Relaxed structures: Au2InGa2

One point defect at a time was put into Au2InGa2: Ga vacancy; Au-on-In antisite; Au vacancy. The perfect cell has 30 atoms. Its lattice was held, and the atoms relaxed.

Au2InGa2 (P63/mmc), relaxed in r2SCAN+D4:
{"group": "P6_3/mmc", "cell": {"a": 4.197, "c": 13.042}, "sites": [["Au", "4f", "1/3", "2/3", 0.6379], ["Ga", "4f", "1/3", "2/3", 0.0623], ["In", "2b", 0, 0, 0.25]]}

A neutral Ga vacancy in Au2InGa2 (P63/mmc), 30-atom cell, relaxed in r2SCAN:
{"group": "P31m", "cell": {"a": 7.302, "c": 13.085}, "sites": [["Au", "1a", 0, 0, 0.636], ["Au", "1a", 0, 0, 0.8647], ["Au", "2b", "1/3", "2/3", 0.6389], ["Au", "2b", "1/3", "2/3", 0.8623], ["Au", "3c", 0, 0.6558, 0.362], ["Au", "3c", 0, 0.6618, 0.138], ["Ga", "1a", 0, 0, 0.0649], ["Ga", "2b", "1/3", "2/3", 0.0624], ["Ga", "2b", "1/3", "2/3", 0.4415], ["Ga", "3c", 0, 0.6669, 0.9374], ["Ga", "3c", 0, 0.6799, 0.558], ["In", "3c", 0, 0.3218, 0.2517], ["In", "3c", 0, 0.3316, 0.7492]]}

A neutral Ga vacancy in Au2InGa2 (P63/mmc), 30-atom cell, relaxed in PBE:
{"group": "P31m", "cell": {"a": 7.447, "c": 13.165}, "sites": [["Au", "1a", 0, 0, 0.6359], ["Au", "1a", 0, 0, 0.8648], ["Au", "2b", "1/3", "2/3", 0.638], ["Au", "2b", "1/3", "2/3", 0.8625], ["Au", "3c", 0, 0.6563, 0.3625], ["Au", "3c", 0, 0.6624, 0.1375], ["Ga", "1a", 0, 0, 0.067], ["Ga", "2b", "1/3", "2/3", 0.0653], ["Ga", "2b", "1/3", "2/3", 0.4388], ["Ga", "3c", 0, 0.6665, 0.9345], ["Ga", "3c", 0, 0.6795, 0.5603], ["In", "3c", 0, 0.3218, 0.2525], ["In", "3c", 0, 0.3327, 0.7487]]}

A neutral Au-on-In antisite in Au2InGa2 (P63/mmc), 30-atom cell, relaxed in r2SCAN:
{"group": "P-62m", "cell": {"a": 7.302, "c": 13.085}, "sites": [["Au", "1b", 0, 0, 0.5], ["Au", "6i", 0, 0.3337, 0.1128], ["Au", "6i", 0, 0.6692, 0.3874], ["Ga", "6i", 0, 0.3344, 0.3148], ["Ga", "6i", 0, 0.6668, 0.1871], ["In", "1a", 0, 0, 0], ["In", "2c", "1/3", "2/3", 0], ["In", "2d", "1/3", "2/3", 0.5]]}

A neutral Au vacancy in Au2InGa2 (P63/mmc), 30-atom cell, relaxed in PBE:
{"group": "P31m", "cell": {"a": 7.447, "c": 13.165}, "sites": [["Au", "1a", 0, 0, 0.6391], ["Au", "2b", "1/3", "2/3", 0.6412], ["Au", "2b", "1/3", "2/3", 0.8638], ["Au", "3c", 0, 0.6657, 0.3629], ["Au", "3c", 0, 0.6733, 0.1349], ["Ga", "1a", 0, 0, 0.0407], ["Ga", "1a", 0, 0, 0.4335], ["Ga", "2b", "1/3", "2/3", 0.0644], ["Ga", "2b", "1/3", "2/3", 0.4368], ["Ga", "3c", 0, 0.6653, 0.5679], ["Ga", "3c", 0, 0.683, 0.9293], ["In", "3c", 0, 0.3126, 0.7608], ["In", "3c", 0, 0.3345, 0.2481]]}

A neutral Au vacancy in Au2InGa2 (P63/mmc), 30-atom cell, relaxed in r2SCAN+D4:
{"group": "P31m", "cell": {"a": 7.269, "c": 13.042}, "sites": [["Au", "1a", 0, 0, 0.6388], ["Au", "2b", "1/3", "2/3", 0.6422], ["Au", "2b", "1/3", "2/3", 0.8631], ["Au", "3c", 0, 0.6655, 0.362], ["Au", "3c", 0, 0.673, 0.135], ["Ga", "1a", 0, 0, 0.0379], ["Ga", "1a", 0, 0, 0.4371], ["Ga", "2b", "1/3", "2/3", 0.0616], ["Ga", "2b", "1/3", "2/3", 0.4395], ["Ga", "3c", 0, 0.6653, 0.5647], ["Ga", "3c", 0, 0.6833, 0.9319], ["In", "3c", 0, 0.3093, 0.7621], ["In", "3c", 0, 0.3344, 0.248]]}
